Pd5PtCu2 (I4/mmm)

This crystal was derived from Pt3Ni (P4/mmm) by replacing Ni by Cu, then replacing 83.3% of the Pt by Pd in an ordered pattern.

Method
The DFT code relaxed the cell in r2SCAN, with the DFT code's soft PAW datasets, plane waves to 500 eV, Gaussian smearing of 0.1 eV. A copy was also relaxed with the hybrid HSE06, PBEsol and the machine-learned potential PET-OMat-S.

Computing times, on virtual CPUs of a shared AMD EPYC server
Method | k-points | One run
r2SCAN | 9×9×9 | 66 s on 1 CPU
PBEsol | 9×9×9 | 43 s on 1 CPU
r2SCAN+SOC | 9×9×9 | 92 s on 4 CPUs
HSE06 | 7×7×7 | 56 s on 8 CPUs
PET-OMat-S | n/a | under 1 s on 1 CPU
One run is the wall time to compute the 8-atom cell from scratch, at fixed geometry with those k-points, plus any analysis of its bands, orbitals and charges, which differs between methods.

HSE06 tends to make a metal's bands too wide and its moments too large, so a GGA is often nearer to measurement. The density of states is a broadened average over interpolated bands, and can be 20% or more from the value at the Fermi level itself.

Structure
The crystal is tetragonal, I4/mmm (No. 139), with a = 3.881 Å, c = 15.000 Å. Its sites are Cu 4e (0, 0, 0.2501); Pd 2a (0, 0, 0), 8g (0, 1/2, 0.1334); Pt 2b (0, 0, 1/2).

Properties
Property | r2SCAN | HSE06 | PBEsol | PET-OMat-S
Formation energy (eV/atom) | −0.070 | −0.103 | −0.058 | −0.078
Volume per atom (Å³) | 14.12 | 14.22 | 13.82 | 14.47
Bulk modulus (GPa) | n/a | n/a | 206 | 171
Density of states within 0.4 eV of E_F (states/eV per atom) | 1.22 | 0.87 | 1.29 | n/a
Shear modulus (GPa) | n/a | n/a | 60 | 53
Debye temperature from elasticity (K) | n/a | n/a | 303 | 287

It has no band gap in r2SCAN, and the states at the Fermi level are mainly Pd d. It has none in HSE06 either.

Stability
At 0 K, r2SCAN finds no imaginary vibration at the zone centre, though HSE06 finds almost no stiffness against one strain. Its r2SCAN energy of mixing from Pt3Cu and Pd3Cu in the P4/mmm structure is −5 meV/atom.